Relaxed structures: Pd5TlAs

One point defect at a time was put into Pd5TlAs: Tl-on-Pd antisite (12-fold site); Tl vacancy. The perfect cell has 28 atoms. Its lattice was held, and the atoms relaxed.

Pd5TlAs (P4/mmm), relaxed in r2SCAN (VASP):
{"group": "P4/mmm", "cell": {"a": 4.037, "c": 7.116}, "sites": [["As", "1b", 0, 0, 0.5], ["Pd", "1a", 0, 0, 0], ["Pd", "4i", 0, 0.5, 0.2929], ["Tl", "1c", 0.5, 0.5, 0]]}

Pd5TlAs (P4/mmm), relaxed in PBEsol (Quantum ESPRESSO):
{"group": "P4/mmm", "cell": {"a": 4.008, "c": 7.041}, "sites": [["As", "1b", 0, 0, 0.5], ["Pd", "1a", 0, 0, 0], ["Pd", "4i", 0, 0.5, 0.2915], ["Tl", "1c", 0.5, 0.5, 0]]}

A neutral Tl-on-Pd antisite (12-fold site) in Pd5TlAs (P4/mmm), 28-atom cell, relaxed in r2SCAN (VASP):
{"group": "I4/mmm", "cell": {"a": 8.074, "c": 14.232}, "sites": [["As", "4d", 0, 0.5, 0.25], ["As", "4e", 0, 0, 0.2501], ["Pd", "2b", 0, 0, 0.5], ["Pd", "4c", 0, 0.5, 0], ["Pd", "16n", 0, 0.2505, 0.3509], ["Pd", "16n", 0, 0.2511, 0.1457], ["Tl", "2a", 0, 0, 0], ["Tl", "8h", 0.2378, 0.2378, 0.5]]}

A neutral Tl-on-Pd antisite (12-fold site) in Pd5TlAs (P4/mmm), 28-atom cell, relaxed in PBEsol (Quantum ESPRESSO):
{"group": "I4/mmm", "cell": {"a": 8.015, "c": 14.082}, "sites": [["As", "4d", 0, 0.5, 0.25], ["As", "4e", 0, 0, 0.2497], ["Pd", "2b", 0, 0, 0.5], ["Pd", "4c", 0, 0.5, 0], ["Pd", "16n", 0, 0.2503, 0.3516], ["Pd", "16n", 0, 0.2511, 0.1448], ["Tl", "2a", 0, 0, 0], ["Tl", "8h", 0.2382, 0.2382, 0.5]]}

A neutral Tl vacancy in Pd5TlAs (P4/mmm), 28-atom cell, relaxed in r2SCAN (VASP):
{"group": "I4/mmm", "cell": {"a": 8.074, "c": 14.232}, "sites": [["As", "8f", 0.25, 0.25, 0.25], ["Pd", "8h", 0.2421, 0.2421, 0], ["Pd", "16n", 0, 0.2465, 0.1463], ["Pd", "16n", 0, 0.2511, 0.3551], ["Tl", "2b", 0, 0, 0.5], ["Tl", "4c", 0, 0.5, 0]]}

A neutral Tl vacancy in Pd5TlAs (P4/mmm), 28-atom cell, relaxed in PBEsol (Quantum ESPRESSO):
{"group": "I4/mmm", "cell": {"a": 8.015, "c": 14.082}, "sites": [["As", "8f", 0.25, 0.25, 0.25], ["Pd", "8h", 0.2423, 0.2423, 0.5], ["Pd", "16n", 0, 0.246, 0.3548], ["Pd", "16n", 0, 0.2511, 0.1442], ["Tl", "2a", 0, 0, 0], ["Tl", "4c", 0, 0.5, 0]]}
